Orthorhombic Sn2BiTaO6 from first principles

Sn2BiTaO6 was derived from Pb2BiTaO6 (Pmm2; itself made from PbTiO3 by substitution) by replacing Pb by Sn.

How was it computed?
rVV10: plane-wave DFT, gave the structure
r2SCANh: hybrid DFT, at the rVV10 geometry

Computing times, on virtual CPUs of a shared Intel Xeon (Granite Rapids) server
Method | k-points | One run
rVV10 | 6×3×4 | 42 s on 1 CPU
r2SCANh | 4×2×3 | 7 min on 1 CPU
One run is the wall time to compute the 10-atom cell from scratch, at fixed geometry with those k-points, plus any analysis of its bands, orbitals and charges, which differs between methods.

A machine-learned potential finds that this structure, once disturbed, distorts and gains at least 85 meV per atom. The r2SCANh k-mesh misses a band edge, which was reached by a step of 0.21 eV along the rVV10 bands. Spin-orbit coupling is left out of the properties listed below, though the crystal holds Bi. In rVV10, the valence edge lies off the points of symmetry and was only roughly located, which at times puts the hole mass 10% or more off. The geometry comes from the rVV10 functional, which tends to make lattice constants too large, by up to about 3%.

Where are the atoms?
The crystal is orthorhombic (Pmm2). Its primitive cell in extended XYZ format, in Å:
10
Lattice="3.9244 0 0 0 8.0255 0 0 0 5.395" pbc="T T T"
O 1.962 5.873 2.965
O 0 0 3.076
O 1.962 0 5.087
O 1.962 2.153 2.965
O 0 4.013 2.727
O 1.962 4.013 0.445
Ta 1.962 4.013 2.247
Sn 0 6.245 4.437
Sn 0 1.781 4.437
Bi 1.962 0 1.93

Ta has 5 O at 1.80 to 2.02 Å; Sn has 6 O at 2.24 to 2.81 Å; Bi has 5 O at 2.24 to 2.39 Å.

What does the calculation predict?
Property | rVV10 | r2SCANh
Band gap (eV) | 1.50 | 2.52
Formation energy (eV/atom) | −1.833 | n/a
Volume per atom (Å³) | 16.99 | n/a
Harmonic-mean electron mass (m_e) | 0.591 | n/a
Harmonic-mean hole mass (m_e) | 1.45 | n/a
Highest TO phonon at Γ (cm⁻¹) | 812 | n/a

In rVV10 the gap is indirect; the valence edge is mainly O p.

What is known of its stability?
At 0 K, rVV10 finds it unstable, with imaginary vibration at the zone centre (down to 165i cm⁻¹).